Relaxed structures: KICl

In KICl, every K atom was replaced by Li, Na or Rb. Each began in the structure of KICl, and the atoms and the lattice relaxed within its symmetry.

KICl (started in Cm), relaxed in r2SCAN:
6
Lattice="0.0011 4.5687 0.0002 -0.1004 0.0002 4.6248 11.6262 2.2855 0.9247" pbc="T T T"
Cl 7.877 4.568 1.548
K 3.174 4.57 1.824
I 10.396 4.57 2.547
Cl 1.023 2.286 2.669
K 7.746 2.284 3.88
I 4.365 2.286 4.181

KICl (started in Cm), relaxed in HSE06:
6
Lattice="0.0008 4.6039 0.0001 -0.0364 0.0002 4.7116 11.8038 2.3024 1.1079" pbc="T T T"
Cl 8.085 4.602 1.754
K 3.284 4.606 1.927
Cl 1.025 2.304 2.618
I 10.594 4.604 2.724
K 7.861 2.3 4.135
I 4.457 2.304 4.301

KICl (started in Cm), relaxed in HISS:
6
Lattice="0.0016 4.5704 0.0002 -0.0437 0.0003 4.6619 11.8365 2.2878 1.0818" pbc="T T T"
Cl 8.133 4.568 1.712
K 3.275 4.574 1.904
Cl 1.018 2.289 2.606
I 10.643 4.573 2.692
K 7.857 2.283 4.062
I 4.456 2.289 4.256

LiICl (P1), relaxed in PBEsol:
6
Lattice="0.3716 4.1822 0.0729 0.0614 0.0592 4.2508 10.6857 3.0425 1.2691" pbc="T T T"
Cl 7.661 5.225 1.98
Li 6.427 3.222 2.328
Li 2.9 3.538 2.346
Cl 1.666 1.536 2.692
I 10.006 4.903 2.971
I 4.696 3.429 4.462

LiICl (P1), relaxed in HSE06:
6
Lattice="0.3092 4.2439 0.1565 0.0851 0.1399 4.3412 10.732 2.9485 1.4178" pbc="T T T"
Cl 7.679 5.38 2.296
Li 6.429 3.345 2.459
Li 2.894 3.472 2.497
Cl 1.644 1.438 2.659
I 10.028 4.883 3.186
I 4.704 3.479 4.648

LiICl (P1), relaxed in HISS:
6
Lattice="0.2848 4.2006 0.205 0.0985 0.1871 4.3108 10.7045 2.8724 1.4777" pbc="T T T"
Cl 7.672 5.333 2.351
Li 6.414 3.311 2.49
Li 2.873 3.44 2.539
Cl 1.615 1.418 2.678
I 9.996 4.812 3.253
I 4.693 3.467 4.67

NaICl (P1), relaxed in r2SCAN:
6
Lattice="0.3293 4.1515 0.0437 0.0117 0.041 4.2427 11.3619 2.9592 1.1465" pbc="T T T"
Cl 7.872 4.337 1.702
Na 3.551 4.71 1.836
Cl 1.257 2.509 2.352
I 10.401 4.902 2.569
Na 7.54 2.385 3.885
I 4.488 2.611 3.954

NaICl (P1), relaxed in HSE06:
6
Lattice="0.5207 4.2581 0.0572 -0.0426 0.0632 4.295 11.6077 3.5489 1.02" pbc="T T T"
Cl 8.103 4.745 1.678
Na 4.035 5.281 1.661
Cl 1.196 2.348 2.437
I 10.63 5.294 2.563
I 4.611 3.115 3.821
Na 7.683 2.828 3.956

NaICl (P1), relaxed in HISS:
6
Lattice="0.4018 4.1776 0.0431 -0.0001 0.0438 4.2479 11.5743 3.166 1.11" pbc="T T T"
Cl 8.083 4.496 1.714
Na 3.78 4.877 1.785
Cl 1.224 2.435 2.317
I 10.625 5.04 2.563
Na 7.648 2.562 3.916
I 4.568 2.752 3.907

RbICl (Cm), relaxed in PBEsol:
{"group": "Cm", "cell": {"a": 23.496, "b": 4.692, "c": 4.699, "beta": 92.36}, "sites": [["Cl", "2a", 0.0498, 0.5, 0.5903], ["Cl", "2a", 0.3401, 0, 0.2053], ["I", "2a", 0.1909, 0.5, 0.8086], ["I", "2a", 0.4495, 0, 0.3969], ["Rb", "2a", 0.1316, 0, 0.2915], ["Rb", "2a", 0.3381, 0.5, 0.7075]]}

RbICl (P1), held on the lattice of KICl, relaxed in PBEsol:
6
Lattice="-0.0003 4.5239 0 -0.1715 0.0001 4.56 11.4402 2.2596 0.7287" pbc="T T T"
Rb 2.836 4.503 0.249
Cl 1.296 2.25 2.471
I 4.565 2.232 2.588
Cl 7.609 4.552 2.667
I 10.227 4.525 2.949
Rb 7.273 2.288 4.942

RbICl (P1), held on the lattice of KICl, relaxed in r2SCAN:
6
Lattice="0.0001 4.57 0.0001 -0.1081 0.0001 4.6233 11.626 2.2838 0.9049" pbc="T T T"
Rb 2.87 4.542 0.367
Cl 1.299 2.251 2.654
I 4.68 2.258 2.699
Cl 7.833 4.615 2.699
I 10.432 4.567 3.151
Rb 7.441 2.329 5.015

RbICl (P1), held on the lattice of KICl, relaxed in HSE06:
6
Lattice="0 4.601 0.0001 -0.0659 0.0002 4.6977 11.8334 2.299 1.0304" pbc="T T T"
Rb 2.954 4.576 0.428
Cl 1.295 2.26 2.699
I 4.757 2.284 2.806
Cl 8.101 4.641 2.808
I 10.678 4.596 3.287
Rb 7.518 2.342 5.156

RbICl (P1), held on the lattice of KICl, relaxed in HISS:
6
Lattice="0.0001 4.5694 0 -0.0442 0.0001 4.6618 11.8559 2.2834 1.0799" pbc="T T T"
Rb 2.973 4.548 0.465
Cl 1.288 2.246 2.684
I 4.774 2.27 2.817
Cl 8.151 4.607 2.811
I 10.72 4.564 3.306
Rb 7.53 2.323 5.142
